Crystal record: BaSeS (Cmcm)

The starting structure is a calculated one from the Alexandria database (agm005666977).

We optimised the atoms and lattice with plane-wave HSE06+D3 in VASP, keeping the symmetry. For comparison we relaxed it with r2SCAN+D3(BJ) (VASP) and the machine-learned potential PET-OMAD-S+D3(BJ).

Computing times, on virtual CPUs of a shared Intel Xeon server
Method | k-points | One run
HSE06+D3 (VASP) | 4×4×4 | not given
r2SCAN+D3(BJ) (VASP) | 9×9×9 | not given
GLLB-SC (GPAW) | 9×9×9 | 23 min on 2 CPUs
HSEsol (VASP) | 5×5×5 | not given
PET-OMAD-S+D3(BJ) | n/a | under 1 s on 1 CPU
One run is the wall time to compute the 6-atom cell from scratch, at fixed geometry with those k-points, plus any analysis of its bands, orbitals and charges, which differs between methods. Semilocal runs correct the energies, forces and stresses of HSE06+D3 (VASP) for a coarse k-mesh, and a single run's time leaves them out.

The formation energy's elemental references include the S8 molecule. HSE06+D3 (VASP): In tests on layered crystals, this functional mostly had a layer's own lattice within 1%, but put the layers 2 to 3% too far apart. The HSE06+D3 k-mesh is coarse, which can put its gap about 0.05 eV off.

Orthorhombic, Cmcm (No. 63), with a = 4.350 Å, b = 19.326 Å, c = 4.343 Å
S 4c (0, 0.6864, 1/4)
Se 4c (0, 0.5697, 1/4)
Ba 4c (0, 0.1402, 3/4)

At 0 K, rev-vdW-DF2 in the program Quantum ESPRESSO finds a vibration that is very soft or unstable.

Property | Method and value
Band gap (eV) | HSE06+D3 gives 1.94, r2SCAN+D3(BJ) gives 1.32
Formation energy (eV/atom) | r2SCAN+D3(BJ) gives −1.660, PET-OMAD-S+D3(BJ) gives −1.491
Volume per atom (Å³) | HSE06+D3 gives 30.43, r2SCAN+D3(BJ) gives 30.19, PET-OMAD-S+D3(BJ) gives 27.36
Harmonic-mean electron mass (m_e) | r2SCAN+D3(BJ) gives 0.566
Harmonic-mean hole mass (m_e) | r2SCAN+D3(BJ) gives 0.65
Highest TO phonon at Γ (cm⁻¹) | PET-OMAD-S+D3(BJ) gives 357

In HSE06+D3 the gap is indirect. GLLB-SC in the program GPAW disagrees on the harmonic-mean electron mass, giving 0.931 m_e. Local-orbital LDA in the program SIESTA disagrees on the band gap, giving 0.51 eV.